Relaxed structures: Sc3CoC4

Films of Sc3CoC4 with (010) faces were cut to different thicknesses. Each has the bulk's composition, and bare surfaces. The in-plane lattice was held at the bulk's, and all atoms relaxed.

The (010) surface of Sc3CoC4 (Immm), 4.3 Å film, relaxed in PBEsol (GPAW):
16
Lattice="11.834 0 0 0 3.3972 0 0 0 16.5992" pbc="T T F"
C 1.651 1.699 6.633
C 10.183 1.699 6.633
Sc 0 0 6.889
Sc 3.836 1.699 7.11
Sc 7.998 1.699 7.11
Co 5.917 0 7.415
C 1.475 1.699 7.968
C 10.359 1.699 7.968
C 4.442 0 8.631
C 7.392 0 8.631
Co 0 1.699 9.184
Sc 2.081 0 9.489
Sc 9.753 0 9.489
Sc 5.917 1.699 9.71
C 4.266 0 9.966
C 7.568 0 9.966

The (010) surface of Sc3CoC4 (Immm), 6.4 Å film, relaxed in PBEsol (GPAW):
24
Lattice="11.834 0 0 0 3.3972 0 0 0 18.7461" pbc="T T F"
C 1.646 1.699 6.667
C 10.188 1.699 6.667
Sc 0 0 6.949
Sc 3.877 1.699 7.048
Sc 7.957 1.699 7.048
Co 5.917 0 7.362
C 1.405 1.699 7.986
C 10.428 1.699 7.986
C 4.387 0 8.654
C 7.447 0 8.654
Sc 2.231 0 9.373
Sc 9.603 0 9.373
Co 0 1.699 9.373
Sc 5.917 1.699 9.373
C 4.387 0 10.092
C 7.447 0 10.092
C 1.405 1.699 10.76
C 10.428 1.699 10.76
Co 5.917 0 11.384
Sc 3.877 1.699 11.699
Sc 7.957 1.699 11.699
Sc 0 0 11.797
C 1.646 1.699 12.079
C 10.188 1.699 12.079

The (010) surface of Sc3CoC4 (Immm), 8.6 Å film, relaxed in PBEsol (GPAW):
32
Lattice="11.834 0 0 0 3.3972 0 0 0 20.893" pbc="T T F"
C 1.635 1.699 6.677
C 10.199 1.699 6.677
Sc 0 0 6.934
Sc 3.866 1.699 7.039
Sc 7.968 1.699 7.039
Co 5.917 0 7.322
C 1.385 1.699 7.999
C 10.448 1.699 7.999
C 4.419 0 8.608
C 7.415 0 8.608
Sc 2.234 0 9.336
Sc 9.6 0 9.336
Co 0 1.699 9.39
Sc 5.917 1.699 9.384
C 4.423 0 10.048
C 7.411 0 10.048
C 1.494 1.699 10.845
C 10.34 1.699 10.845
Sc 0 0 11.509
Co 5.917 0 11.503
Sc 3.683 1.699 11.557
Sc 8.151 1.699 11.557
C 1.498 1.699 12.286
C 10.336 1.699 12.286
C 4.531 0 12.894
C 7.302 0 12.894
Co 0 1.699 13.571
Sc 2.051 0 13.854
Sc 9.783 0 13.854
Sc 5.917 1.699 13.959
C 4.282 0 14.216
C 7.552 0 14.216

The (010) surface of Sc3CoC4 (Immm), 10.7 Å film, relaxed in PBEsol (GPAW):
40
Lattice="11.834 0 0 0 3.3972 0 0 0 23.0399" pbc="T T F"
C 1.682 1.699 6.723
C 10.152 1.699 6.723
Sc 0 0 6.955
Sc 3.935 1.699 7.02
Sc 7.899 1.699 7.02
Co 5.917 0 7.32
C 1.316 1.699 8.008
C 10.518 1.699 8.008
C 4.413 0 8.625
C 7.421 0 8.625
Sc 2.225 0 9.324
Sc 9.609 0 9.324
Co 0 1.699 9.39
Sc 5.917 1.699 9.394
C 4.428 0 10.067
C 7.406 0 10.067
C 1.453 1.699 10.791
C 10.381 1.699 10.791
Sc 0 0 11.52
Co 5.917 0 11.52
Sc 3.666 1.699 11.52
Sc 8.168 1.699 11.52
C 1.453 1.699 12.249
C 10.381 1.699 12.249
C 4.428 0 12.973
C 7.406 0 12.973
Sc 5.917 1.699 13.646
Sc 2.225 0 13.716
Sc 9.609 0 13.716
Co 0 1.699 13.65
C 4.413 0 14.415
C 7.421 0 14.415
C 1.316 1.699 15.032
C 10.518 1.699 15.032
Co 5.917 0 15.72
Sc 3.935 1.699 16.02
Sc 7.899 1.699 16.02
Sc 0 0 16.085
C 1.682 1.699 16.317
C 10.152 1.699 16.317
